Relaxed structures: Ti5MoN6

Films of Ti5MoN6 with (100) faces were cut to different thicknesses. Each has the bulk's composition, and bare surfaces. Indices refer to the conventional cell of the ordered crystal (C2/m). On the cubic axes of the simpler crystal in which Ti and Mo aren't told apart, (100) is of the type {110}. The in-plane lattice was held at the bulk's, and all atoms relaxed.

Ti5MoN6 (C2/m), relaxed in PBEsol (VASP):
{"group": "C2/m", "cell": {"a": 9.425, "b": 4.223, "c": 5.969, "beta": 108.49}, "sites": [["Mo", "2a", 0, 0, 0], ["N", "2b", 0, 0.5, 0], ["N", "2d", 0, 0.5, 0.5], ["N", "4i", 0.1703, 0, 0.3413], ["N", "4i", 0.1711, 0, 0.8297], ["Ti", "2c", 0, 0, 0.5], ["Ti", "4i", 0.1608, 0.5, 0.3308], ["Ti", "4i", 0.1698, 0.5, 0.8341]]}

The (100) surface of Ti5MoN6 (C2/m), 4.5 Å film, relaxed in r2SCAN (VASP):
12
Lattice="4.2568 0 0 0 6.0203 0 0 0 16.0595" pbc="T T F"
N 2.128 0.016 6.554
N 2.128 2.989 6.554
Ti 0 3.018 6.708
Ti 0 6.008 6.708
N 0 1.503 8.03
Ti 2.128 1.503 8.03
N 0 4.513 8.03
Mo 2.128 4.513 8.03
Ti 0 3.018 9.352
Ti 0 6.008 9.352
N 2.128 0.016 9.506
N 2.128 2.989 9.506

The (100) surface of Ti5MoN6 (C2/m), 4.5 Å film, relaxed in PBEsol (VASP):
12
Lattice="4.2233 0 0 0 5.9688 0 0 0 16.0595" pbc="T T F"
N 2.112 0.012 6.553
N 2.112 2.968 6.553
Ti 0 2.987 6.711
Ti 0 5.961 6.711
N 0 1.49 8.03
Ti 2.112 1.49 8.03
N 0 4.474 8.03
Mo 2.112 4.474 8.03
Ti 0 2.987 9.348
Ti 0 5.961 9.348
N 2.112 0.012 9.507
N 2.112 2.968 9.507

The (100) surface of Ti5MoN6 (C2/m), 8.9 Å film, relaxed in r2SCAN (VASP):
24
Lattice="4.2568 0 0 0 6.0203 0 0 0 20.5285" pbc="T T F"
N 2.128 0.044 6.501
N 2.128 2.977 6.509
Ti 0 3.011 6.7
Ti 0 6.012 6.696
Mo 2.128 4.525 7.821
N 0 1.51 7.997
Ti 2.128 1.511 7.979
N 0 4.501 8.024
Ti 0 0.003 9.469
N 2.128 0.015 9.536
Ti 0 2.996 9.532
N 2.128 2.99 9.535
N 0 1.483 10.992
N 0 4.529 10.994
Ti 2.128 4.523 10.997
Ti 2.128 1.496 11.059
N 2.128 3.018 12.505
Ti 0 6.008 12.549
N 2.128 6.008 12.531
Mo 0 2.994 12.707
Ti 2.128 1.507 13.832
Ti 2.128 4.508 13.828
N 0 1.454 14.028
N 0 4.542 14.02

The (100) surface of Ti5MoN6 (C2/m), 8.9 Å film, relaxed in PBEsol (VASP):
24
Lattice="4.2233 0 0 0 5.9688 0 0 0 20.5285" pbc="T T F"
N 2.112 0.025 6.519
N 2.112 2.963 6.528
Ti 0 2.983 6.717
Ti 0 5.96 6.713
Mo 2.112 4.483 7.909
N 0 1.495 8.01
Ti 2.112 1.492 7.986
N 0 4.463 8.028
Ti 0 0.002 9.483
N 2.112 0.022 9.548
Ti 0 2.972 9.53
N 2.112 2.958 9.548
N 0 1.463 10.98
Ti 2.112 1.484 11.046
N 0 4.496 10.98
Ti 2.112 4.483 10.999
N 2.112 2.991 12.501
Ti 0 5.962 12.542
N 2.112 5.959 12.518
Mo 0 2.971 12.619
Ti 2.112 1.495 13.816
Ti 2.112 4.471 13.812
N 0 1.46 14.01
N 0 4.492 14

The (100) surface of Ti5MoN6 (C2/m), 13.4 Å film, relaxed in r2SCAN (VASP):
36
Lattice="4.2568 0 0 0 6.0203 0 0 0 24.9975" pbc="T T F"
N 2.128 0.061 6.457
N 2.128 2.996 6.492
Ti 0 3.03 6.679
Ti 0 6.019 6.657
Mo 2.128 4.563 7.81
N 0 1.52 7.964
Ti 2.128 1.524 7.953
N 0 4.499 8.002
Ti 0 0.001 9.421
N 2.128 0.021 9.514
Ti 0 2.992 9.53
N 2.128 2.993 9.524
N 0 1.46 10.953
Ti 2.128 4.518 10.981
N 0 4.556 10.951
Ti 2.128 1.482 11.053
Mo 0 3.006 12.499
N 2.128 3.006 12.499
Ti 0 6.016 12.499
N 2.128 6.016 12.499
Ti 2.128 4.53 13.945
N 0 1.455 14.046
Ti 2.128 1.493 14.016
N 0 4.552 14.045
Ti 0 3.02 15.468
N 2.128 3.018 15.473
N 2.128 5.99 15.483
Ti 0 6.01 15.577
N 0 1.512 16.996
N 0 4.491 17.033
Ti 2.128 4.487 17.044
Mo 2.128 1.448 17.187
Ti 0 2.981 18.319
Ti 0 6.013 18.34
N 2.128 3.015 18.505
N 2.128 5.95 18.54

The (100) surface of Ti5MoN6 (C2/m), 13.4 Å film, relaxed in PBEsol (VASP):
36
Lattice="4.2233 0 0 0 5.9688 0 0 0 24.9975" pbc="T T F"
N 2.112 0.04 6.498
N 2.112 2.97 6.524
Ti 0 2.994 6.711
Ti 0 5.967 6.696
Mo 2.112 4.504 7.89
N 0 1.501 7.996
Ti 2.112 1.5 7.983
N 0 4.465 8.021
Ti 0 0.003 9.453
N 2.112 0.023 9.538
Ti 0 2.969 9.53
N 2.112 2.966 9.543
N 0 1.456 10.964
N 0 4.508 10.963
Ti 2.112 4.485 10.997
Ti 2.112 1.469 11.054
Mo 0 2.98 12.499
N 2.112 2.98 12.499
Ti 0 5.964 12.499
N 2.112 5.964 12.499
Ti 2.112 4.49 13.943
N 0 1.452 14.035
Ti 2.112 1.475 14.001
N 0 4.504 14.033
Ti 0 2.991 15.468
N 2.112 2.993 15.454
N 2.112 5.937 15.459
Ti 0 5.957 15.545
N 0 1.495 16.976
N 0 4.459 17.002
Ti 2.112 4.46 17.014
Mo 2.112 1.455 17.108
Ti 0 2.966 18.287
Ti 0 5.961 18.302
N 2.112 2.99 18.474
N 2.112 5.92 18.5
